Tetragonal ScTiCu4Ga2 from first principles

ScTiCu4Ga2 was built from ScTiCu4In2 (P4/mmm) by rearranging the Ti and In atoms into a pattern of space group P4/mmm, then replacing In by Ga.

How was it computed?
Structure relaxed by PBEsol in the program GPAW. Also run on that structure: r2SCAN (VASP). Relaxed separately: the machine-learned potential MACE-MPA-0.

Computing times, on virtual CPUs of a shared Intel Xeon server
Method | k-points | One run
PBEsol (GPAW) | 9×9×7 | 94 s on 6 CPUs
r2SCAN (VASP) | 9×9×7 | not given
rMS-RPBEl (VASP) | 9×9×7 | not given
MACE-MPA-0 | n/a | under 1 s on 1 CPU
PBEsol+DMFT (w2dynamics) | 10×10×8 | not given
One run is the wall time to compute the 8-atom cell from scratch, at fixed geometry with those k-points, plus any analysis of its bands, orbitals and charges, which differs between methods. DMFT's k-points and times are for primitive cells, which can have fewer atoms, and one run covers its bands and all the iterations of its loop.

Optical values are for the mean permittivity over polarisations, from direct transitions, broadened by 0.1 eV or more, and lack excitons, local fields and phonons. They have a k-mesh of their own (14×14×10), which can leave them a few per cent off. Free electrons have Gaussian fillings of 0.2 eV here, and an assumed damping of 0.1 eV. In tests on known metals, the reflectance of orange or red light was typically 5 points off, but up to 30 in coloured ones such as copper and gold. The spins were started parallel, and another order may lie lower.

Where are the atoms?
The crystal is tetragonal (P4/mmm). Its primitive cell in JSON:
{"lattice_angstrom": [[4.4261, 0.0, 0.0], [0.0, 4.4261, 0.0], [0.0, 0.0, 5.8386]], "species": ["Sc", "Ga", "Ga", "Cu", "Cu", "Cu", "Cu", "Ti"], "fractional": [[0.0, 0.0, 0.0], [0.5, 0.5, 0.5], [0.0, 0.0, 0.5], [0.0, 0.5, 0.2579], [0.0, 0.5, 0.7421], [0.5, 0.0, 0.2579], [0.5, 0.0, 0.7421], [0.5, 0.5, 0.0]]}

What does the calculation predict?
Formation energy (eV/atom): PBEsol gives −0.150, MACE-MPA-0 gives −0.150
Spin moment per atom (μB): PBEsol gives 0.07, r2SCAN gives 0.13
Volume per atom (Å³): PBEsol gives 14.30, MACE-MPA-0 gives 14.55
Reflectance at 589 nm (%): PBEsol gives 61.6, r2SCAN gives 62.9

It has no band gap in PBEsol, and the states at the Fermi level are mainly Ti d and Cu d. Dynamical mean-field theory (PBEsol+DMFT in w2dynamics; U = 3.7 eV and J = 0.57 eV on Ti d) describes the paramagnet at 600 K. Such results depend on U and J. The paramagnet is a Fermi liquid. It has a mass enhancement of 1.4 and no large unscreened d moment.

What is known of its stability?
At 0 K, MACE-MPA-0 finds it unstable, with imaginary vibration at the zone centre (down to 46i cm⁻¹).